Relaxed structures: Nb2MoO8

Biaxial strain was applied to Nb2MoO8 in the (001) plane. Positive strain is tensile. Indices refer to the conventional cell of the ordered crystal (Cmm2). The atoms and the rest of the lattice relaxed, so that the only stress is the imposed one.

Nb2MoO8 (Cmm2), unstable to distortion according to a learned potential, relaxed in HSE06 (VASP):
{"group": "Cmm2", "cell": {"a": 3.758, "b": 20.484, "c": 3.954}, "sites": [["Mo", "2b", 0, 0.5, 0.0275], ["Nb", "4e", 0, 0.3173, 0.9996], ["O", "2a", 0, 0, 0.9659], ["O", "2b", 0, 0.5, 0.455], ["O", "4e", 0, 0.2099, 0.9516], ["O", "4e", 0, 0.3169, 0.4486], ["O", "4e", 0, 0.4091, 0.9494]]}

Nb2MoO8 (Cmm2), unstable to distortion according to a learned potential, relaxed in PBEsol (VASP):
{"group": "Cmm2", "cell": {"a": 3.774, "b": 20.572, "c": 3.928}, "sites": [["Mo", "2b", 0, 0.5, 0.0223], ["Nb", "4e", 0, 0.3169, 0.9922], ["O", "2a", 0, 0, 0.9653], ["O", "2b", 0, 0.5, 0.4611], ["O", "4e", 0, 0.2101, 0.9516], ["O", "4e", 0, 0.3162, 0.4532], ["O", "4e", 0, 0.4087, 0.9522]]}

Nb2MoO8 (Cmm2), unstable to distortion according to a learned potential, relaxed in WC (SIESTA):
{"group": "Cmm2", "cell": {"a": 3.791, "b": 20.648, "c": 3.921}, "sites": [["Mo", "2b", 0, 0.5, 0.0209], ["Nb", "4e", 0, 0.3167, 0.9878], ["O", "2a", 0, 0, 0.9675], ["O", "2b", 0, 0.5, 0.4654], ["O", "4e", 0, 0.2103, 0.9507], ["O", "4e", 0, 0.3159, 0.4547], ["O", "4e", 0, 0.4087, 0.9534]]}

Nb2MoO8 (Cmm2), +1% biaxial strain in the (001) plane, relaxed in HSE06 (VASP):
{"group": "Cmm2", "cell": {"a": 3.796, "b": 20.689, "c": 3.935}, "sites": [["Mo", "2b", 0, 0.5, 0.0237], ["Nb", "4e", 0, 0.3173, 0.9968], ["O", "2a", 0, 0, 0.9665], ["O", "2b", 0, 0.5, 0.4536], ["O", "4e", 0, 0.2098, 0.9535], ["O", "4e", 0, 0.3167, 0.4487], ["O", "4e", 0, 0.4091, 0.9526]]}

Nb2MoO8 (Cmm2), +1% biaxial strain in the (001) plane, relaxed in PBEsol (VASP):
{"group": "Cmm2", "cell": {"a": 3.812, "b": 20.778, "c": 3.91}, "sites": [["Mo", "2b", 0, 0.5, 0.0181], ["Nb", "4e", 0, 0.3169, 0.9888], ["O", "2a", 0, 0, 0.9661], ["O", "2b", 0, 0.5, 0.46], ["O", "4e", 0, 0.21, 0.9537], ["O", "4e", 0, 0.3161, 0.4536], ["O", "4e", 0, 0.4087, 0.9553]]}

Nb2MoO8 (Cmm2), +1% biaxial strain in the (001) plane, relaxed in r2SCAN (VASP):
{"group": "Cmm2", "cell": {"a": 3.816, "b": 20.811, "c": 3.939}, "sites": [["Mo", "2b", 0, 0.5, 0.9783], ["Nb", "4e", 0, 0.3172, 0.0063], ["O", "2a", 0, 0, 0.0349], ["O", "2b", 0, 0.5, 0.5429], ["O", "4e", 0, 0.2098, 0.0468], ["O", "4e", 0, 0.3162, 0.5489], ["O", "4e", 0, 0.4089, 0.0464]]}

Nb2MoO8 (Cmm2), +1% biaxial strain in the (001) plane, relaxed in WC (SIESTA):
{"group": "Cmm2", "cell": {"a": 3.829, "b": 20.854, "c": 3.903}, "sites": [["Mo", "2b", 0, 0.5, 0.9854], ["Nb", "4e", 0, 0.3168, 0.015], ["O", "2a", 0, 0, 0.0338], ["O", "2b", 0, 0.5, 0.5374], ["O", "4e", 0, 0.2103, 0.0457], ["O", "4e", 0, 0.316, 0.5436], ["O", "4e", 0, 0.4087, 0.0439]]}

Nb2MoO8 (Cmm2), +2% biaxial strain in the (001) plane, relaxed in HSE06 (VASP):
{"group": "Cmm2", "cell": {"a": 3.834, "b": 20.894, "c": 3.92}, "sites": [["Mo", "2b", 0, 0.5, 0.0205], ["Nb", "4e", 0, 0.3174, 0.9946], ["O", "2a", 0, 0, 0.9671], ["O", "2b", 0, 0.5, 0.4525], ["O", "4e", 0, 0.2097, 0.9549], ["O", "4e", 0, 0.3167, 0.449], ["O", "4e", 0, 0.4091, 0.955]]}

Nb2MoO8 (Cmm2), +2% biaxial strain in the (001) plane, relaxed in PBEsol (VASP):
{"group": "Cmm2", "cell": {"a": 3.85, "b": 20.984, "c": 3.895}, "sites": [["Mo", "2b", 0, 0.5, 0.0145], ["Nb", "4e", 0, 0.317, 0.986], ["O", "2a", 0, 0, 0.9668], ["O", "2b", 0, 0.5, 0.459], ["O", "4e", 0, 0.21, 0.9555], ["O", "4e", 0, 0.3161, 0.4542], ["O", "4e", 0, 0.4087, 0.9576]]}

Nb2MoO8 (Cmm2), +2% biaxial strain in the (001) plane, relaxed in r2SCAN (VASP):
{"group": "Cmm2", "cell": {"a": 3.853, "b": 21.017, "c": 3.923}, "sites": [["Mo", "2b", 0, 0.5, 0.0184], ["Nb", "4e", 0, 0.3173, 0.9911], ["O", "2a", 0, 0, 0.966], ["O", "2b", 0, 0.5, 0.4562], ["O", "4e", 0, 0.2097, 0.9547], ["O", "4e", 0, 0.3161, 0.4514], ["O", "4e", 0, 0.4089, 0.956]]}

Nb2MoO8 (Cmm2), +2% biaxial strain in the (001) plane, relaxed in WC (SIESTA):
{"group": "Cmm2", "cell": {"a": 3.867, "b": 21.061, "c": 3.888}, "sites": [["Mo", "2b", 0, 0.5, 0.0123], ["Nb", "4e", 0, 0.3168, 0.9804], ["O", "2a", 0, 0, 0.9684], ["O", "2b", 0, 0.5, 0.4631], ["O", "4e", 0, 0.2103, 0.9557], ["O", "4e", 0, 0.3159, 0.4566], ["O", "4e", 0, 0.4086, 0.9589]]}

Nb2MoO8 (Cmm2), +3% biaxial strain in the (001) plane, relaxed in HSE06 (VASP):
{"group": "Cmm2", "cell": {"a": 3.871, "b": 21.099, "c": 3.908}, "sites": [["Mo", "2b", 0, 0.5, 0.9821], ["Nb", "4e", 0, 0.3176, 0.0072], ["O", "2a", 0, 0, 0.0325], ["O", "2b", 0, 0.5, 0.5486], ["O", "4e", 0, 0.2095, 0.0438], ["O", "4e", 0, 0.3166, 0.5508], ["O", "4e", 0, 0.4091, 0.043]]}

Nb2MoO8 (Cmm2), +3% biaxial strain in the (001) plane, relaxed in PBEsol (VASP):
{"group": "Cmm2", "cell": {"a": 3.887, "b": 21.189, "c": 3.882}, "sites": [["Mo", "2b", 0, 0.5, 0.0115], ["Nb", "4e", 0, 0.3171, 0.9836], ["O", "2a", 0, 0, 0.9674], ["O", "2b", 0, 0.5, 0.4582], ["O", "4e", 0, 0.2099, 0.9571], ["O", "4e", 0, 0.316, 0.4549], ["O", "4e", 0, 0.4087, 0.9594]]}

Nb2MoO8 (Cmm2), +3% biaxial strain in the (001) plane, relaxed in r2SCAN (VASP):
{"group": "Cmm2", "cell": {"a": 3.891, "b": 21.223, "c": 3.91}, "sites": [["Mo", "2b", 0, 0.5, 0.0155], ["Nb", "4e", 0, 0.3174, 0.9891], ["O", "2a", 0, 0, 0.9664], ["O", "2b", 0, 0.5, 0.4552], ["O", "4e", 0, 0.2095, 0.9561], ["O", "4e", 0, 0.316, 0.4518], ["O", "4e", 0, 0.4089, 0.9579]]}

Nb2MoO8 (Cmm2), +3% biaxial strain in the (001) plane, relaxed in WC (SIESTA):
{"group": "Cmm2", "cell": {"a": 3.905, "b": 21.267, "c": 3.877}, "sites": [["Mo", "2b", 0, 0.5, 0.0099], ["Nb", "4e", 0, 0.3169, 0.9777], ["O", "2a", 0, 0, 0.9694], ["O", "2b", 0, 0.5, 0.463], ["O", "4e", 0, 0.2102, 0.957], ["O", "4e", 0, 0.3158, 0.457], ["O", "4e", 0, 0.4086, 0.9607]]}

Nb2MoO8 (Cmm2), +3% biaxial strain in the (001) plane, other dimensions held, relaxed in HSE06 (VASP):
{"group": "Cmm2", "cell": {"a": 3.871, "b": 21.099, "c": 3.954}, "sites": [["Mo", "2b", 0, 0.5, 0.9801], ["Nb", "4e", 0, 0.3176, 0.0026], ["O", "2a", 0, 0, 0.0325], ["O", "2b", 0, 0.5, 0.5526], ["O", "4e", 0, 0.2096, 0.0437], ["O", "4e", 0, 0.3168, 0.5542], ["O", "4e", 0, 0.4091, 0.0434]]}

Nb2MoO8 (Cmm2), +3% biaxial strain in the (001) plane, other dimensions held, relaxed in PBEsol (VASP):
{"group": "Cmm2", "cell": {"a": 3.887, "b": 21.189, "c": 3.927}, "sites": [["Mo", "2b", 0, 0.5, 0.0135], ["Nb", "4e", 0, 0.3171, 0.9896], ["O", "2a", 0, 0, 0.9666], ["O", "2b", 0, 0.5, 0.4538], ["O", "4e", 0, 0.2099, 0.9566], ["O", "4e", 0, 0.3163, 0.4517], ["O", "4e", 0, 0.4087, 0.9585]]}

Nb2MoO8 (Cmm2), +3% biaxial strain in the (001) plane, other dimensions held, relaxed in r2SCAN (VASP):
{"group": "Cmm2", "cell": {"a": 3.891, "b": 21.223, "c": 3.957}, "sites": [["Mo", "2b", 0, 0.5, 0.0174], ["Nb", "4e", 0, 0.3174, 0.9945], ["O", "2a", 0, 0, 0.9659], ["O", "2b", 0, 0.5, 0.4509], ["O", "4e", 0, 0.2096, 0.9561], ["O", "4e", 0, 0.3163, 0.4486], ["O", "4e", 0, 0.4089, 0.9573]]}

Nb2MoO8 (Cmm2), +3% biaxial strain in the (001) plane, other dimensions held, relaxed in WC (SIESTA):
{"group": "Cmm2", "cell": {"a": 3.905, "b": 21.267, "c": 3.921}, "sites": [["Mo", "2b", 0, 0.5, 0.9899], ["Nb", "4e", 0, 0.3168, 0.0143], ["O", "2a", 0, 0, 0.0333], ["O", "2b", 0, 0.5, 0.5427], ["O", "4e", 0, 0.2103, 0.0432], ["O", "4e", 0, 0.3161, 0.5451], ["O", "4e", 0, 0.4086, 0.0408]]}
